Relaxed structures: La2Ti2SiO9

One point defect at a time was put into La2Ti2SiO9: O vacancy (site 1 of 7); O vacancy (site 7 of 7); Si interstitial. The perfect cell has 28 atoms. Its lattice was held, and the atoms relaxed.

A neutral O vacancy (site 1 of 7) in La2Ti2SiO9 (C2/m), 28-atom cell, relaxed in PBEsol (VASP):
27
Lattice="0 5.7201 0 -2.7573 0 7.0862 8.4764 -2.86 0.0225" pbc="T T T"
O 6.583 -1.465 0.063
Si 5.702 -0.051 0.128
Ti 0.111 1.288 0.098
O 2.034 1.447 0.181
O 3.739 3.311 1.008
O 0.08 -0.134 1.272
O 0.027 2.846 1.317
O 5.174 0.186 1.653
La 2.762 -0.045 2.197
La 5.715 2.808 2.161
Ti 0.12 2.89 3.195
O 7.059 -1.282 3.454
O 1.384 1.502 3.459
O 1.389 4.244 3.459
O 7.085 1.286 3.563
O 4.326 -1.397 3.66
O 4.291 1.368 3.703
Ti 5.58 -0.013 3.919
La -0.095 0.083 4.877
La 2.904 2.901 4.953
O 0.437 2.832 5.434
O 5.784 -0.116 5.77
O 5.983 2.804 5.855
O 1.827 -0.194 6.068
O 3.779 1.361 6.913
Si -0.189 3.064 6.962
Ti -2.719 4.251 7.006

A neutral O vacancy (site 7 of 7) in La2Ti2SiO9 (C2/m), 28-atom cell, spin-polarized, relaxed in PBEsol (VASP):
27
Lattice="0 5.7201 0 -2.7573 0 7.0862 8.4764 -2.86 0.0225" pbc="T T T"
Ti 0 1.364 0
Ti 0 4.334 0
O 1.966 1.451 0.145
Si 5.675 -0.004 0.167
O 1.965 4.251 0.167
O 4.048 2.826 0.867
O -0.155 -0.015 1.322
O -0.11 2.835 1.345
O 5.265 0.001 1.735
La 2.728 0.044 2.149
La 5.844 2.858 2.144
Ti 0.205 2.946 3.166
O 1.309 1.45 3.434
O -1.379 4.078 3.543
O 1.474 4.278 3.476
O 4.245 1.418 3.633
O 4.41 -1.41 3.675
Ti 5.514 0.086 3.942
La -0.125 -0.002 4.965
La 2.991 2.904 4.959
O 0.454 2.861 5.374
O 5.829 -0.025 5.764
O 5.874 2.845 5.787
O 1.671 -0.034 6.242
O 3.754 1.391 6.942
Si 0.044 2.856 6.942
O 3.753 -1.409 6.964

A neutral Si interstitial in La2Ti2SiO9 (C2/m), 28-atom cell, relaxed in PBEsol (VASP):
29
Lattice="0 5.7201 0 -2.7573 0 7.0862 8.4764 -2.86 0.0225" pbc="T T T"
Si 5.594 0 0.226
O 3.781 2.86 1.173
O -0.155 0 1.335
O -0.103 2.86 1.319
La 2.684 0 1.89
O 5.478 0 1.879
La 5.911 2.86 2.165
Ti 0.258 2.86 3.096
O 1.544 1.475 3.387
O 1.544 4.245 3.387
O -1.181 1.485 3.612
O -1.181 4.235 3.612
Ti 6.043 0 3.673
O 4.306 -1.269 3.75
O 4.306 1.269 3.75
Si 3.865 0 4.813
La 0.191 0 4.857
La 2.97 2.86 4.925
O 0.664 2.86 5.498
O 5.425 0 5.627
O 5.555 2.86 5.721
O 1.284 0 6.909
Si 0.02 2.86 6.991
Ti 5.64 -1.522 7.066
O 3.613 -1.45 7.082
O 3.613 1.45 7.082
O -0.918 1.496 7.055
Ti 5.64 1.522 7.066
O -0.918 4.224 7.055
